Relaxed structures: Ag2AlF5

In Ag2AlF5, every Al atom was replaced by Sc or In. Each began in the structure of Ag2AlF5, and the atoms and the lattice relaxed within its symmetry.

Ag2AlF5 (Immm), relaxed in optPBE-vdW (VASP):
{"group": "Immm", "cell": {"a": 3.736, "b": 5.752, "c": 10.147}, "sites": [["Ag", "4i", 0, 0, 0.352], ["Al", "2a", 0, 0, 0], ["F", "2b", 0, 0.5, 0.5], ["F", "8l", 0, 0.2237, 0.1271]]}

Ag2AlF5 (Immm), relaxed in r2SCAN+D3(BJ)-ATM (our DFT code):
{"group": "Immm", "cell": {"a": 3.685, "b": 5.619, "c": 9.871}, "sites": [["Ag", "4i", 0, 0, 0.3531], ["Al", "2a", 0, 0, 0], ["F", "2b", 0, 0.5, 0.5], ["F", "8l", 0, 0.2252, 0.1286]]}

Ag2AlF5 (Immm), relaxed in LDA (CP2K):
{"group": "Immm", "cell": {"a": 3.657, "b": 5.51, "c": 9.665}, "sites": [["Ag", "4i", 0, 0, 0.3557], ["Al", "2a", 0, 0, 0], ["F", "2b", 0, 0.5, 0.5], ["F", "8l", 0, 0.2283, 0.131]]}

Ag2ScF5 (Immm), relaxed in PBEsol (our DFT code):
{"group": "Immm", "cell": {"a": 4.002, "b": 5.63, "c": 10.102}, "sites": [["Ag", "4i", 0, 0, 0.354], ["F", "2b", 0, 0.5, 0.5], ["F", "8l", 0, 0.2521, 0.14], ["Sc", "2a", 0, 0, 0]]}

Ag2ScF5 (Immm), relaxed in optPBE-vdW (VASP):
{"group": "Immm", "cell": {"a": 4.067, "b": 5.766, "c": 10.411}, "sites": [["Ag", "4i", 0, 0, 0.35], ["F", "2b", 0, 0.5, 0.5], ["F", "8l", 0, 0.2494, 0.1377], ["Sc", "2a", 0, 0, 0]]}

Ag2ScF5 (Immm), relaxed in r2SCAN+D3(BJ)-ATM (our DFT code):
{"group": "Immm", "cell": {"a": 4.019, "b": 5.623, "c": 10.086}, "sites": [["Ag", "4i", 0, 0, 0.3521], ["F", "2b", 0, 0.5, 0.5], ["F", "8l", 0, 0.2521, 0.1403], ["Sc", "2a", 0, 0, 0]]}

Ag2ScF5 (Immm), relaxed in LDA (CP2K):
{"group": "Immm", "cell": {"a": 3.959, "b": 5.515, "c": 9.821}, "sites": [["Ag", "4i", 0, 0, 0.3554], ["F", "2b", 0, 0.5, 0.5], ["F", "8l", 0, 0.2548, 0.1426], ["Sc", "2a", 0, 0, 0]]}

Ag2InF5 (Immm), unstable to distortion according to a learned potential, relaxed in PBEsol (our DFT code):
{"group": "Immm", "cell": {"a": 4.129, "b": 5.631, "c": 10.104}, "sites": [["Ag", "4i", 0, 0, 0.3538], ["F", "2b", 0, 0.5, 0.5], ["F", "8l", 0, 0.259, 0.1452], ["In", "2a", 0, 0, 0]]}

Ag2InF5 (Immm), unstable to distortion according to a learned potential, relaxed in optPBE-vdW (VASP):
{"group": "Immm", "cell": {"a": 4.202, "b": 5.763, "c": 10.41}, "sites": [["Ag", "4i", 0, 0, 0.35], ["F", "2b", 0, 0.5, 0.5], ["F", "8l", 0, 0.2567, 0.1429], ["In", "2a", 0, 0, 0]]}

Ag2InF5 (Immm), unstable to distortion according to a learned potential, relaxed in r2SCAN+D3(BJ)-ATM (our DFT code):
{"group": "Immm", "cell": {"a": 4.129, "b": 5.625, "c": 10.094}, "sites": [["Ag", "4i", 0, 0, 0.3523], ["F", "2b", 0, 0.5, 0.5], ["F", "8l", 0, 0.2585, 0.1447], ["In", "2a", 0, 0, 0]]}

Ag2InF5 (Immm), unstable to distortion according to a learned potential, relaxed in LDA (CP2K):
{"group": "Immm", "cell": {"a": 4.096, "b": 5.513, "c": 9.843}, "sites": [["Ag", "4i", 0, 0, 0.3555], ["F", "2b", 0, 0.5, 0.5], ["F", "8l", 0, 0.2629, 0.1485], ["In", "2a", 0, 0, 0]]}

Ag2ScF5 (Immm), held on the lattice of Ag2AlF5, relaxed in r2SCAN (our DFT code):
{"group": "Immm", "cell": {"a": 3.689, "b": 5.638, "c": 9.93}, "sites": [["Ag", "4i", 0, 0, 0.3556], ["F", "2b", 0, 0.5, 0.5], ["F", "8l", 0, 0.2481, 0.143], ["Sc", "2a", 0, 0, 0]]}

Ag2ScF5 (Immm), held on the lattice of Ag2AlF5, relaxed in PBEsol (our DFT code):
{"group": "Immm", "cell": {"a": 3.697, "b": 5.609, "c": 9.898}, "sites": [["Ag", "4i", 0, 0, 0.3571], ["F", "2b", 0, 0.5, 0.5], ["F", "8l", 0, 0.2497, 0.1433], ["Sc", "2a", 0, 0, 0]]}

Ag2ScF5 (Immm), held on the lattice of Ag2AlF5, relaxed in optPBE-vdW (VASP):
{"group": "Immm", "cell": {"a": 3.736, "b": 5.752, "c": 10.147}, "sites": [["Ag", "4i", 0, 0, 0.3548], ["F", "2b", 0, 0.5, 0.5], ["F", "8l", 0, 0.247, 0.1413], ["Sc", "2a", 0, 0, 0]]}

Ag2ScF5 (Immm), held on the lattice of Ag2AlF5, relaxed in r2SCAN+D3(BJ)-ATM (our DFT code):
{"group": "Immm", "cell": {"a": 3.685, "b": 5.619, "c": 9.871}, "sites": [["Ag", "4i", 0, 0, 0.356], ["F", "2b", 0, 0.5, 0.5], ["F", "8l", 0, 0.2487, 0.1436], ["Sc", "2a", 0, 0, 0]]}

Ag2ScF5 (Immm), held on the lattice of Ag2AlF5, relaxed in LDA (CP2K):
{"group": "Immm", "cell": {"a": 3.656, "b": 5.51, "c": 9.664}, "sites": [["Ag", "4i", 0, 0, 0.3576], ["F", "2b", 0, 0.5, 0.5], ["F", "8l", 0, 0.2512, 0.1453], ["Sc", "2a", 0, 0, 0]]}
